Relaxed structures: Hf3Pt4Si4

In Hf3Pt4Si4, one Si atom in 12 (next to 3 Hf and 6 Pt) was replaced by Ga, As or Sb. All runs used one cell of 33 atoms, in which the atoms and the lattice relaxed.

Hf3Pt4Si4 (started in C2/m), relaxed in mBEEF (VASP):
{"group": "Immm", "cell": {"a": 3.975, "b": 6.682, "c": 12.854}, "sites": [["Hf", "2a", 0, 0, 0], ["Hf", "4j", 0, 0.5, 0.1196], ["Pt", "8l", 0, 0.2936, 0.3269], ["Si", "4h", 0, 0.184, 0.5], ["Si", "4i", 0, 0, 0.2124]]}

Ga substituting for Si (next to 3 Hf and 6 Pt) in Hf3Pt4Si4 (C2/m), 1 in 12, relaxed in r2SCAN (our DFT code):
33
Lattice="-2.001 -3.396 -6.5064 2.001 3.396 -6.5064 8.0031 -6.7913 0" pbc="T T T"
Hf 3.999 -3.42 -11.452
Pt 6.047 -5.374 -10.775
Pt 2.003 -1.402 -10.78
Si 0.006 -0.01 -10.226
Si 2 -3.397 -9.291
Si 6.002 -3.396 -9.309
Pt 8.02 -4.824 -8.752
Pt 3.985 -1.967 -8.752
Pt 3.998 -4.745 -8.703
Pt 0.013 -1.997 -8.739
Hf 5.998 -6.786 -8.064
Hf 2.001 0 -8.059
Hf 6.002 -3.396 -6.586
Si 4.007 -8.046 -6.502
Si 3.996 -5.537 -6.502
Si 8.004 -5.524 -6.506
Hf 1.997 -3.389 -6.507
Si -0.005 -1.253 -6.506
Si 4.001 -1.267 -6.506
Si 4.006 1.253 -6.506
Hf 2.004 3.389 -6.507
Hf 2.001 0 -4.95
Hf 6.005 -6.767 -4.946
Pt 3.957 -4.813 -4.268
Pt 8.045 -4.818 -4.259
Pt -0.003 -1.994 -4.274
Pt 3.96 -1.973 -4.259
Si 1.995 -3.385 -3.719
Ga 6.002 -3.396 -3.735
Si 0.001 0.001 -2.784
Pt 6.006 -5.442 -2.197
Pt 1.987 -1.399 -2.232
Hf 4.006 -3.401 -1.558

Ga substituting for Si (next to 3 Hf and 6 Pt) in Hf3Pt4Si4 (C2/m), 1 in 12, relaxed in PBEsol (our DFT code):
33
Lattice="-1.9921 -3.379 -6.4867 1.9921 3.379 -6.4867 7.9685 -6.758 0" pbc="T T T"
Hf 3.98 -3.403 -11.427
Pt 6.021 -5.352 -10.739
Pt 1.995 -1.391 -10.742
Si 0.007 -0.011 -10.19
Si 1.992 -3.38 -9.268
Si 5.976 -3.379 -9.288
Pt 7.981 -4.797 -8.729
Pt 3.985 -4.717 -8.683
Pt 0.014 -1.991 -8.717
Pt 3.972 -1.961 -8.729
Hf 5.971 -6.758 -8.029
Hf 1.992 0 -8.026
Hf 5.976 -3.379 -6.556
Si 3.988 -8.01 -6.482
Si 3.981 -5.506 -6.482
Si 7.969 -5.495 -6.487
Hf -1.989 -3.378 -6.489
Hf 1.989 -3.38 -6.489
Si -0.003 -1.251 -6.486
Si 3.984 -1.263 -6.487
Si 3.987 1.251 -6.486
Hf 5.98 -6.734 -4.94
Hf 1.992 0 -4.945
Pt 3.94 -4.785 -4.252
Pt -0.003 -1.988 -4.255
Pt 8.01 -4.79 -4.244
Pt 3.943 -1.968 -4.244
Si 1.986 -3.368 -3.703
Ga 5.976 -3.379 -3.717
Si 0 0.001 -2.781
Pt 5.976 -5.42 -2.197
Pt 1.979 -1.388 -2.23
Hf 3.99 -3.379 -1.543

Ga substituting for Si (next to 3 Hf and 6 Pt) in Hf3Pt4Si4 (C2/m), 1 in 12, relaxed in mBEEF (VASP):
33
Lattice="-1.9871 -3.3532 -6.4381 1.9871 3.3532 -6.4381 7.9479 -6.706 0" pbc="T T T"
Hf 3.971 -3.374 -11.333
Pt 1.989 -1.382 -10.655
Pt 6.005 -5.307 -10.649
Si 0.006 -0.011 -10.135
Si 1.985 -3.352 -9.181
Si 5.961 -3.353 -9.198
Pt 7.963 -4.764 -8.674
Pt 0.012 -1.973 -8.661
Pt 3.959 -1.942 -8.674
Pt 3.97 -4.676 -8.619
Hf 5.957 -6.701 -7.979
Hf 1.987 0 -7.975
Hf 5.961 -3.353 -6.512
Si 3.979 -7.938 -6.433
Si 3.969 -5.474 -6.433
Si 7.949 -5.461 -6.438
Hf 1.982 -3.344 -6.441
Si -0.005 -1.231 -6.44
Si 3.973 -1.245 -6.438
Si 3.979 1.231 -6.44
Hf 1.992 3.344 -6.441
Hf 5.964 -6.685 -4.895
Hf 1.987 0 -4.901
Pt 3.93 -4.752 -4.211
Pt 7.989 -4.756 -4.203
Pt -0.002 -1.971 -4.217
Pt 3.933 -1.949 -4.203
Ga 5.961 -3.353 -3.693
Si 1.981 -3.342 -3.697
Si 0.002 -0.001 -2.743
Pt 5.965 -5.383 -2.181
Pt 1.975 -1.38 -2.223
Hf 3.977 -3.358 -1.541

Ga substituting for Si (next to 3 Hf and 6 Pt) in Hf3Pt4Si4 (C2/m), 1 in 12, relaxed in HSE06 (our DFT code):
33
Lattice="-2.0019 -3.3912 -6.5022 2.0019 3.3912 -6.5022 8.0056 -6.7812 0" pbc="T T T"
Hf 3.999 -3.414 -11.438
Pt 6.049 -5.367 -10.761
Pt 2.003 -1.398 -10.768
Si 0.006 -0.01 -10.219
Si 2 -3.393 -9.285
Si 6.004 -3.39 -9.301
Pt 8.025 -4.817 -8.752
Pt 3.984 -1.964 -8.752
Pt 3.997 -4.735 -8.701
Pt 0.014 -1.995 -8.739
Hf 6.001 -6.775 -8.065
Hf 2.002 0 -8.062
Hf 6.004 -3.39 -6.585
Si 4.008 -8.035 -6.497
Si 3.997 -5.529 -6.497
Si 8.007 -5.515 -6.502
Hf 1.997 -3.384 -6.503
Si -0.004 -1.252 -6.503
Si 4.001 -1.266 -6.502
Si 4.007 1.252 -6.503
Hf 2.006 3.385 -6.503
Hf 6.007 -6.758 -4.936
Hf 2.002 0 -4.941
Pt 3.957 -4.805 -4.259
Pt 8.049 -4.809 -4.251
Pt -0.002 -1.993 -4.266
Pt 3.96 -1.972 -4.251
Si 1.995 -3.381 -3.717
Ga 6.004 -3.39 -3.732
Si 0.002 0.002 -2.782
Pt 6.01 -5.437 -2.199
Pt 1.987 -1.396 -2.237
Hf 4.006 -3.397 -1.563

As substituting for Si (next to 3 Hf and 6 Pt) in Hf3Pt4Si4 (C2/m), 1 in 12, relaxed in r2SCAN (our DFT code):
33
Lattice="-2.007 -3.3909 -6.5189 2.007 3.3909 -6.5189 8.0289 -6.7823 0" pbc="T T T"
Hf 3.994 -3.376 -11.484
Pt 6.103 -5.362 -10.831
Pt 2.011 -1.403 -10.792
Si 0.023 -0.011 -10.238
Si 2.014 -3.396 -9.302
Si 6.022 -3.391 -9.349
Pt 8.01 -4.812 -8.752
Pt 4.033 -1.97 -8.752
Pt 4.047 -4.728 -8.695
Pt 0.007 -1.995 -8.747
Hf 6.017 -6.8 -8.074
Hf 2.007 0 -8.074
Si 4.003 -8.013 -6.516
Si 4.026 -5.551 -6.516
Si 8.025 -5.553 -6.531
Hf -1.987 -3.389 -6.536
Hf 1.988 -3.393 -6.536
Hf 6.022 -3.391 -6.481
Si 0.003 -1.26 -6.516
Si 4.019 -1.229 -6.531
Si 4.011 1.26 -6.516
Hf 6.043 -6.798 -4.965
Hf 2.007 0 -4.961
Pt 3.933 -4.811 -4.313
Pt 8.106 -4.812 -4.313
Pt -0.003 -1.988 -4.273
Pt 3.938 -1.971 -4.313
Si 1.984 -3.38 -3.72
As 6.022 -3.391 -3.749
Si 8.022 -6.778 -2.783
Pt 5.989 -5.446 -2.176
Pt 2 -1.396 -2.228
Hf 4.019 -3.374 -1.556

As substituting for Si (next to 3 Hf and 6 Pt) in Hf3Pt4Si4 (C2/m), 1 in 12, relaxed in PBEsol (our DFT code):
33
Lattice="-1.9995 -3.3746 -6.4921 1.9995 3.3746 -6.4921 7.9981 -6.7493 0" pbc="T T T"
Hf 3.982 -3.364 -11.444
Pt 6.076 -5.341 -10.779
Pt 2.003 -1.393 -10.742
Si 0.023 -0.01 -10.193
Si 2.005 -3.378 -9.266
Si 5.999 -3.375 -9.307
Pt 7.982 -4.779 -8.72
Pt 4.026 -4.713 -8.681
Pt 0.007 -1.989 -8.715
Pt 4.015 -1.97 -8.72
Hf 5.996 -6.765 -8.036
Hf 2 0 -8.033
Si 3.988 -7.979 -6.493
Si 4.01 -5.52 -6.493
Si 7.995 -5.521 -6.503
Hf -1.983 -3.372 -6.504
Hf 1.984 -3.377 -6.504
Hf 5.999 -3.375 -6.457
Si 0.003 -1.255 -6.488
Si 4.002 -1.228 -6.503
Si 3.996 1.255 -6.488
Hf 6.016 -6.76 -4.952
Hf 2 0 -4.946
Pt 3.922 -4.783 -4.287
Pt 8.07 -4.784 -4.285
Pt 3.927 -1.966 -4.285
Pt -0.004 -1.982 -4.25
Si 1.976 -3.365 -3.701
As 5.999 -3.375 -3.738
Si 7.993 -6.746 -2.774
Pt 5.971 -5.41 -2.189
Pt 1.993 -1.386 -2.223
Hf 4.001 -3.359 -1.544

As substituting for Si (next to 3 Hf and 6 Pt) in Hf3Pt4Si4 (C2/m), 1 in 12, relaxed in mBEEF (VASP):
33
Lattice="-1.9957 -3.3458 -6.4376 1.9957 3.3458 -6.4376 7.9842 -6.6926 0" pbc="T T T"
Hf 3.975 -3.33 -11.346
Pt 6.061 -5.294 -10.68
Pt 2.001 -1.384 -10.638
Si 0.022 -0.008 -10.127
Si 2.002 -3.346 -9.163
Si 5.988 -3.346 -9.218
Pt 7.964 -4.735 -8.652
Pt 0.006 -1.968 -8.65
Pt 4.012 -1.958 -8.652
Pt 4.02 -4.689 -8.634
Hf 5.992 -6.706 -7.971
Hf 1.996 0 -7.969
Si 3.982 -7.905 -6.444
Si 4.003 -5.479 -6.444
Si 7.984 -5.484 -6.443
Hf -1.982 -3.343 -6.447
Hf 1.982 -3.349 -6.447
Hf 5.988 -3.346 -6.413
Si 0.004 -1.236 -6.431
Si 3.992 -1.209 -6.443
Si 3.988 1.235 -6.431
Hf 6.005 -6.709 -4.909
Hf 1.996 0 -4.895
Pt 3.919 -4.744 -4.242
Pt 8.05 -4.749 -4.23
Pt -0.005 -1.962 -4.2
Pt 3.926 -1.944 -4.23
Si 1.974 -3.339 -3.69
As 5.988 -3.346 -3.739
Si 7.979 -6.693 -2.725
Pt 5.961 -5.349 -2.197
Pt 1.991 -1.378 -2.213
Hf 3.988 -3.333 -1.533

As substituting for Si (next to 3 Hf and 6 Pt) in Hf3Pt4Si4 (C2/m), 1 in 12, relaxed in HSE06 (our DFT code):
33
Lattice="-2.0072 -3.3839 -6.5172 2.0072 3.3839 -6.5172 8.0286 -6.7676 0" pbc="T T T"
Hf 3.992 -3.369 -11.472
Pt 6.098 -5.354 -10.822
Pt 2.012 -1.398 -10.786
Si 0.022 -0.012 -10.236
Si 6.021 -3.384 -9.351
Si 2.015 -3.392 -9.302
Pt 8.008 -4.801 -8.757
Pt 0.007 -1.992 -8.751
Pt 4.035 -1.966 -8.757
Pt 4.052 -4.716 -8.69
Hf 6.014 -6.786 -8.08
Hf 2.007 0 -8.082
Si 4.004 -7.997 -6.509
Si 4.025 -5.539 -6.509
Si 8.025 -5.541 -6.533
Hf 1.99 -3.385 -6.54
Hf 6.021 -3.384 -6.462
Si 0.003 -1.258 -6.516
Si 4.018 -1.226 -6.533
Si 4.012 1.258 -6.516
Hf 6.044 -6.782 -4.955
Hf 2.007 0 -4.952
Pt 3.938 -4.797 -4.304
Pt 8.101 -4.792 -4.314
Pt -0.005 -1.986 -4.269
Pt 3.942 -1.975 -4.314
Si 1.985 -3.372 -3.719
As 6.021 -3.384 -3.738
Si 8.021 -6.759 -2.785
Pt 5.983 -5.435 -2.173
Pt 2 -1.392 -2.234
Hf 4.022 -3.365 -1.563
Hf 0.017 0.001 -0.022

Sb substituting for Si (next to 3 Hf and 6 Pt) in Hf3Pt4Si4 (C2/m), 1 in 12, relaxed in r2SCAN (our DFT code):
33
Lattice="-2.0184 -3.3943 -6.5727 2.0184 3.3943 -6.5727 8.0739 -6.7887 0" pbc="T T T"
Hf 3.995 -3.418 -11.57
Pt 6.223 -5.351 -10.939
Pt 2.028 -1.41 -10.883
Si 0.052 -0.021 -10.3
Si 6.055 -3.394 -9.463
Si 2.018 -3.421 -9.383
Pt 8.078 -4.835 -8.828
Pt 0.027 -2 -8.799
Pt 4.033 -1.954 -8.828
Pt 4.071 -4.68 -8.689
Hf 6.079 -6.798 -8.112
Hf 2.018 0 -8.139
Hf 6.055 -3.394 -6.699
Si 4.041 -8.006 -6.557
Si 4.033 -5.572 -6.557
Si 8.089 -5.542 -6.595
Hf -1.959 -3.389 -6.598
Hf 1.959 -3.4 -6.598
Si 0.008 -1.255 -6.563
Si 4.021 -1.246 -6.595
Si 4.028 1.255 -6.563
Hf 6.098 -6.765 -4.997
Hf 2.018 0 -5.003
Pt 3.87 -4.832 -4.366
Pt 8.233 -4.818 -4.37
Pt 3.877 -1.97 -4.37
Pt -0.01 -1.984 -4.311
Sb 6.055 -3.394 -3.803
Si 1.966 -3.373 -3.727
Si 8.074 -6.762 -2.81
Pt 1.991 -1.394 -2.226
Pt 6.022 -5.503 -2.117
Hf 4.014 -3.385 -1.539

Sb substituting for Si (next to 3 Hf and 6 Pt) in Hf3Pt4Si4 (C2/m), 1 in 12, relaxed in PBEsol (our DFT code):
33
Lattice="-2.0099 -3.378 -6.5469 2.0099 3.378 -6.5469 8.0396 -6.7559 0" pbc="T T T"
Hf 3.981 -3.406 -11.532
Pt 6.196 -5.331 -10.889
Pt 2.021 -1.401 -10.835
Si 0.054 -0.022 -10.256
Si 6.03 -3.378 -9.425
Si 2.01 -3.405 -9.349
Pt 8.046 -4.805 -8.8
Pt 0.029 -1.995 -8.769
Pt 4.013 -1.951 -8.8
Pt 4.051 -4.66 -8.669
Hf 6.051 -6.766 -8.077
Hf 2.01 0 -8.099
Hf 6.03 -3.378 -6.668
Si 8.054 -5.511 -6.569
Hf -1.956 -3.372 -6.567
Hf 1.956 -3.384 -6.567
Si 4.006 -1.245 -6.569
Si 4.022 -7.971 -6.533
Si 4.017 -5.541 -6.533
Si 0.007 -1.252 -6.537
Si 4.013 1.252 -6.537
Hf 6.068 -6.728 -4.985
Hf 2.01 0 -4.992
Pt 3.854 -4.803 -4.343
Pt 8.196 -4.792 -4.344
Pt -0.011 -1.977 -4.288
Pt 3.863 -1.964 -4.344
Sb 6.03 -3.378 -3.788
Si 1.956 -3.356 -3.709
Si 8.039 -6.729 -2.802
Pt 1.981 -1.383 -2.222
Pt 5.998 -5.474 -2.122
Hf 3.998 -3.368 -1.53

Sb substituting for Si (next to 3 Hf and 6 Pt) in Hf3Pt4Si4 (C2/m), 1 in 12, relaxed in mBEEF (VASP):
33
Lattice="-2.0049 -3.3515 -6.4924 2.0049 3.3515 -6.4924 8.0226 -6.7048 0" pbc="T T T"
Hf 3.973 -3.365 -11.432
Pt 6.173 -5.29 -10.792
Pt 2.016 -1.392 -10.733
Si 0.05 -0.02 -10.193
Si 6.017 -3.353 -9.335
Si 2.005 -3.37 -9.245
Pt 8.023 -4.767 -8.732
Pt 0.025 -1.976 -8.706
Pt 4.011 -1.938 -8.732
Pt 4.042 -4.632 -8.615
Hf 6.047 -6.714 -8.014
Hf 2.005 0 -8.038
Hf 6.017 -3.353 -6.629
Si 4.011 -7.903 -6.483
Si 4.012 -5.506 -6.483
Si 8.039 -5.484 -6.51
Hf 1.956 -3.356 -6.511
Hf -1.955 -3.348 -6.511
Si 0.009 -1.236 -6.482
Si 3.995 -1.221 -6.51
Si 4.002 1.236 -6.482
Hf 6.055 -6.691 -4.94
Hf 2.005 0 -4.938
Pt 3.855 -4.767 -4.3
Pt 8.167 -4.766 -4.29
Pt 3.867 -1.939 -4.29
Pt -0.011 -1.96 -4.24
Sb 6.017 -3.353 -3.777
Si 1.956 -3.332 -3.7
Si 8.023 -6.687 -2.753
Pt 1.981 -1.377 -2.214
Pt 5.987 -5.425 -2.122
Hf 3.982 -3.343 -1.521

Sb substituting for Si (next to 3 Hf and 6 Pt) in Hf3Pt4Si4 (C2/m), 1 in 12, relaxed in HSE06 (our DFT code):
33
Lattice="-2.0183 -3.3876 -6.5709 2.0183 3.3876 -6.5709 8.0714 -6.7741 0" pbc="T T T"
Hf 3.992 -3.41 -11.557
Pt 6.214 -5.342 -10.926
Pt 2.029 -1.406 -10.878
Si 0.051 -0.024 -10.298
Si 6.054 -3.387 -9.461
Si 2.02 -3.424 -9.383
Pt 8.076 -4.827 -8.838
Pt 0.029 -1.999 -8.804
Pt 4.031 -1.947 -8.837
Pt 4.082 -4.666 -8.679
Hf 6.074 -6.787 -8.117
Hf 2.018 0 -8.149
Hf 6.054 -3.387 -6.674
Si 8.087 -5.53 -6.6
Hf -1.964 -3.382 -6.605
Hf 1.964 -3.393 -6.605
Si 0.01 -1.252 -6.564
Si 4.021 -1.243 -6.6
Si 4.026 1.253 -6.564
Si 4.04 -7.99 -6.548
Si 4.031 -5.559 -6.548
Hf 6.097 -6.751 -4.986
Hf 2.018 0 -4.993
Pt 3.875 -4.819 -4.355
Pt 8.227 -4.796 -4.377
Pt 3.88 -1.978 -4.377
Pt -0.011 -1.981 -4.307
Sb 6.054 -3.387 -3.785
Si 1.967 -3.363 -3.727
Si 8.069 -6.737 -2.812
Pt 1.989 -1.389 -2.233
Pt 6.007 -5.495 -2.108
Hf 4.015 -3.374 -1.546
